Relaxed structures: Sc5Cu4Al

A uniaxial stress strained Sc5Cu4Al along [100]. Positive strain is tensile. The atoms and the rest of the lattice relaxed, so that the only stress is the imposed one.

Sc5Cu4Al (P4/mmm), relaxed in PBEsol (our DFT code):
{"group": "P4/mmm", "cell": {"a": 3.212, "c": 16.498}, "sites": [["Al", "1d", 0.5, 0.5, 0.5], ["Cu", "2h", 0.5, 0.5, 0.0963], ["Cu", "2h", 0.5, 0.5, 0.294], ["Sc", "1a", 0, 0, 0], ["Sc", "2g", 0, 0, 0.1947], ["Sc", "2g", 0, 0, 0.389]]}

Sc5Cu4Al (P4/mmm), relaxed in SG4 (VASP):
{"group": "P4/mmm", "cell": {"a": 3.224, "c": 16.532}, "sites": [["Al", "1d", 0.5, 0.5, 0.5], ["Cu", "2h", 0.5, 0.5, 0.0964], ["Cu", "2h", 0.5, 0.5, 0.2943], ["Sc", "1a", 0, 0, 0], ["Sc", "2g", 0, 0, 0.1949], ["Sc", "2g", 0, 0, 0.3895]]}

Sc5Cu4Al (P4/mmm), relaxed in HSE06 (our DFT code):
{"group": "P4/mmm", "cell": {"a": 3.267, "c": 16.713}, "sites": [["Al", "1d", 0.5, 0.5, 0.5], ["Cu", "2h", 0.5, 0.5, 0.096], ["Cu", "2h", 0.5, 0.5, 0.2967], ["Sc", "1a", 0, 0, 0], ["Sc", "2g", 0, 0, 0.1959], ["Sc", "2g", 0, 0, 0.3903]]}

Sc5Cu4Al (P4/mmm), +1.5% uniaxial strain along [100], relaxed in r2SCAN (our DFT code):
{"group": "Pmmm", "cell": {"a": 3.225, "b": 3.289, "c": 16.528}, "sites": [["Al", "1h", 0.5, 0.5, 0.5], ["Cu", "2t", 0.5, 0.5, 0.0961], ["Cu", "2t", 0.5, 0.5, 0.295], ["Sc", "1a", 0, 0, 0], ["Sc", "2q", 0, 0, 0.195], ["Sc", "2q", 0, 0, 0.3892]]}

Sc5Cu4Al (P4/mmm), +1.5% uniaxial strain along [100], relaxed in PBEsol (our DFT code):
{"group": "Pmmm", "cell": {"a": 3.194, "b": 3.26, "c": 16.41}, "sites": [["Al", "1h", 0.5, 0.5, 0.5], ["Cu", "2t", 0.5, 0.5, 0.0963], ["Cu", "2t", 0.5, 0.5, 0.2944], ["Sc", "1a", 0, 0, 0], ["Sc", "2q", 0, 0, 0.1949], ["Sc", "2q", 0, 0, 0.3892]]}

Sc5Cu4Al (P4/mmm), +1.5% uniaxial strain along [100], relaxed in SG4 (VASP):
{"group": "Pmmm", "cell": {"a": 3.207, "b": 3.272, "c": 16.44}, "sites": [["Al", "1h", 0.5, 0.5, 0.5], ["Cu", "2t", 0.5, 0.5, 0.0964], ["Cu", "2t", 0.5, 0.5, 0.2947], ["Sc", "1a", 0, 0, 0], ["Sc", "2q", 0, 0, 0.1951], ["Sc", "2q", 0, 0, 0.3897]]}

Sc5Cu4Al (P4/mmm), +1.5% uniaxial strain along [100], relaxed in HSE06 (our DFT code):
{"group": "Pmmm", "cell": {"a": 3.252, "b": 3.316, "c": 16.62}, "sites": [["Al", "1h", 0.5, 0.5, 0.5], ["Cu", "2t", 0.5, 0.5, 0.096], ["Cu", "2t", 0.5, 0.5, 0.2972], ["Sc", "1a", 0, 0, 0], ["Sc", "2q", 0, 0, 0.1961], ["Sc", "2q", 0, 0, 0.3906]]}

Sc5Cu4Al (P4/mmm), +3% uniaxial strain along [100], relaxed in r2SCAN (our DFT code):
{"group": "Pmmm", "cell": {"a": 3.207, "b": 3.338, "c": 16.438}, "sites": [["Al", "1h", 0.5, 0.5, 0.5], ["Cu", "2t", 0.5, 0.5, 0.0962], ["Cu", "2t", 0.5, 0.5, 0.2954], ["Sc", "1a", 0, 0, 0], ["Sc", "2q", 0, 0, 0.1952], ["Sc", "2q", 0, 0, 0.3894]]}

Sc5Cu4Al (P4/mmm), +3% uniaxial strain along [100], relaxed in PBEsol (our DFT code):
{"group": "Pmmm", "cell": {"a": 3.178, "b": 3.308, "c": 16.315}, "sites": [["Al", "1h", 0.5, 0.5, 0.5], ["Cu", "2t", 0.5, 0.5, 0.0964], ["Cu", "2t", 0.5, 0.5, 0.2947], ["Sc", "1a", 0, 0, 0], ["Sc", "2q", 0, 0, 0.1951], ["Sc", "2q", 0, 0, 0.3895]]}

Sc5Cu4Al (P4/mmm), +3% uniaxial strain along [100], relaxed in SG4 (VASP):
{"group": "Pmmm", "cell": {"a": 3.19, "b": 3.32, "c": 16.348}, "sites": [["Al", "1h", 0.5, 0.5, 0.5], ["Cu", "2t", 0.5, 0.5, 0.0964], ["Cu", "2t", 0.5, 0.5, 0.295], ["Sc", "1a", 0, 0, 0], ["Sc", "2q", 0, 0, 0.1953], ["Sc", "2q", 0, 0, 0.3899]]}

Sc5Cu4Al (P4/mmm), +3% uniaxial strain along [100], relaxed in HSE06 (our DFT code):
{"group": "Pmmm", "cell": {"a": 3.236, "b": 3.365, "c": 16.533}, "sites": [["Al", "1h", 0.5, 0.5, 0.5], ["Cu", "2t", 0.5, 0.5, 0.0961], ["Cu", "2t", 0.5, 0.5, 0.2975], ["Sc", "1a", 0, 0, 0], ["Sc", "2q", 0, 0, 0.1962], ["Sc", "2q", 0, 0, 0.391]]}

Sc5Cu4Al (P4/mmm), +4.5% uniaxial strain along [100], relaxed in r2SCAN (our DFT code):
{"group": "Pmmm", "cell": {"a": 3.189, "b": 3.387, "c": 16.348}, "sites": [["Al", "1h", 0.5, 0.5, 0.5], ["Cu", "2t", 0.5, 0.5, 0.0963], ["Cu", "2t", 0.5, 0.5, 0.2957], ["Sc", "1a", 0, 0, 0], ["Sc", "2q", 0, 0, 0.1955], ["Sc", "2q", 0, 0, 0.3897]]}

Sc5Cu4Al (P4/mmm), +4.5% uniaxial strain along [100], relaxed in PBEsol (our DFT code):
{"group": "Pmmm", "cell": {"a": 3.16, "b": 3.357, "c": 16.223}, "sites": [["Al", "1h", 0.5, 0.5, 0.5], ["Cu", "2t", 0.5, 0.5, 0.0965], ["Cu", "2t", 0.5, 0.5, 0.2951], ["Sc", "1a", 0, 0, 0], ["Sc", "2q", 0, 0, 0.1954], ["Sc", "2q", 0, 0, 0.3897]]}

Sc5Cu4Al (P4/mmm), +4.5% uniaxial strain along [100], relaxed in SG4 (VASP):
{"group": "Pmmm", "cell": {"a": 3.174, "b": 3.369, "c": 16.253}, "sites": [["Al", "1h", 0.5, 0.5, 0.5], ["Cu", "2t", 0.5, 0.5, 0.0966], ["Cu", "2t", 0.5, 0.5, 0.2953], ["Sc", "1a", 0, 0, 0], ["Sc", "2q", 0, 0, 0.1956], ["Sc", "2q", 0, 0, 0.3902]]}

Sc5Cu4Al (P4/mmm), +4.5% uniaxial strain along [100], relaxed in HSE06 (our DFT code):
{"group": "Pmmm", "cell": {"a": 3.217, "b": 3.414, "c": 16.446}, "sites": [["Al", "1h", 0.5, 0.5, 0.5], ["Cu", "2t", 0.5, 0.5, 0.0962], ["Cu", "2t", 0.5, 0.5, 0.2977], ["Sc", "1a", 0, 0, 0], ["Sc", "2q", 0, 0, 0.1965], ["Sc", "2q", 0, 0, 0.3914]]}

Sc5Cu4Al (P4/mmm), +4.5% uniaxial strain along [100], other dimensions held, relaxed in r2SCAN (our DFT code):
{"group": "Pmmm", "cell": {"a": 3.241, "b": 3.387, "c": 16.621}, "sites": [["Al", "1h", 0.5, 0.5, 0.5], ["Cu", "2t", 0.5, 0.5, 0.096], ["Cu", "2t", 0.5, 0.5, 0.2952], ["Sc", "1a", 0, 0, 0], ["Sc", "2q", 0, 0, 0.1951], ["Sc", "2q", 0, 0, 0.389]]}

Sc5Cu4Al (P4/mmm), +4.5% uniaxial strain along [100], other dimensions held, relaxed in PBEsol (our DFT code):
{"group": "Pmmm", "cell": {"a": 3.212, "b": 3.357, "c": 16.497}, "sites": [["Al", "1h", 0.5, 0.5, 0.5], ["Cu", "2t", 0.5, 0.5, 0.0962], ["Cu", "2t", 0.5, 0.5, 0.2944], ["Sc", "1a", 0, 0, 0], ["Sc", "2q", 0, 0, 0.1949], ["Sc", "2q", 0, 0, 0.389]]}

Sc5Cu4Al (P4/mmm), +4.5% uniaxial strain along [100], other dimensions held, relaxed in SG4 (VASP):
{"group": "Pmmm", "cell": {"a": 3.224, "b": 3.369, "c": 16.532}, "sites": [["Al", "1h", 0.5, 0.5, 0.5], ["Cu", "2t", 0.5, 0.5, 0.0962], ["Cu", "2t", 0.5, 0.5, 0.2948], ["Sc", "1a", 0, 0, 0], ["Sc", "2q", 0, 0, 0.1952], ["Sc", "2q", 0, 0, 0.3895]]}

Sc5Cu4Al (P4/mmm), +4.5% uniaxial strain along [100], other dimensions held, relaxed in HSE06 (our DFT code):
{"group": "Pmmm", "cell": {"a": 3.267, "b": 3.414, "c": 16.716}, "sites": [["Al", "1h", 0.5, 0.5, 0.5], ["Cu", "2t", 0.5, 0.5, 0.0959], ["Cu", "2t", 0.5, 0.5, 0.2973], ["Sc", "1a", 0, 0, 0], ["Sc", "2q", 0, 0, 0.1961], ["Sc", "2q", 0, 0, 0.3906]]}
